Relaxed structures: Ge2SSe

In Ge2SSe, every Ge atom was replaced by Sn or Pb. Each began in the structure of Ge2SSe, and the atoms and the lattice relaxed within its symmetry.

Ge2SSe (R-3m), unstable to distortion according to a learned potential, relaxed in LDA (Quantum ESPRESSO):
{"group": "R-3m", "cell": {"a": 3.823, "c": 18.701}, "sites": [["Ge", "6c", 0, 0, 0.2464], ["S", "3b", 0, 0, 0.5], ["Se", "3a", 0, 0, 0]]}

Sn2SSe (R-3m), held on the lattice of Ge2SSe, relaxed in LDA (CP2K):
{"group": "R-3m", "cell": {"a": 3.825, "c": 18.703}, "sites": [["S", "3b", 0, 0, 0.5], ["Se", "3a", 0, 0, 0], ["Sn", "6c", 0, 0, 0.246]]}
